Si3Sn2C (P321)

This crystal was modelled from SiSn (P-6m2; itself made from Si by substitution) by replacing 33.3% of the Sn by C in an ordered pattern.

We optimised the atoms and lattice with plane-wave r2SCAN in VASP, keeping the symmetry. We then ran the hybrid HSE06@PBE (GPAW) on the result. For comparison we relaxed it with PBEsol (VASP) and the machine-learned potential SevenNet-l3i5.

Computing times, on virtual CPUs of a shared Intel Xeon server
Method | k-points | One run
r2SCAN (VASP) | 4×4×4 | not given
PBEsol (VASP) | 4×4×4 | not given
GLLB-SC (GPAW) | 4×4×4 | 93 s on 2 CPUs
HSE06@PBE (GPAW) | 2×2×2 | 85 s on 2 CPUs
SevenNet-l3i5 | n/a | under 1 s on 1 CPU
One run is the wall time to compute the 12-atom cell from scratch, at fixed geometry with those k-points, plus any analysis of its bands, orbitals and charges, which differs between methods.

The formation energy's elemental references include diamond-cubic C.

The crystal is trigonal, P321 (No. 150), with a = 6.626 Å, c = 6.339 Å. Its sites are Si 6g (0.4035, 0.0486, 0.316); C 2d (2/3, 1/3, 0.230); Sn 2c (0, 0, 0.219), 2d (1/3, 2/3, 0.130).

Property | r2SCAN | HSE06@PBE | PBEsol | SevenNet-l3i5
Band gap (eV) | 0.68 | 1.02 | 0.53 | n/a
Formation energy (eV/atom) | 0.230 | n/a | 0.211 | 0.300
Volume per atom (Å³) | 20.09 | n/a | 19.88 | 20.90
Bulk modulus (GPa) | n/a | n/a | 92 | 64
Harmonic-mean electron mass (m_e) | 0.399 | n/a | 0.475 | n/a
Harmonic-mean hole mass (m_e) | 0.37 | n/a | 0.39 | n/a
Shear modulus (GPa) | n/a | n/a | 54 | 20
Debye temperature from elasticity (K) | n/a | n/a | 417 | 261

In r2SCAN the gap is indirect; the valence edge is mainly Sn p, Si p and C p.

At 0 K, r2SCAN finds no imaginary vibration at the zone centre. In r2SCAN it is unstable against its elements.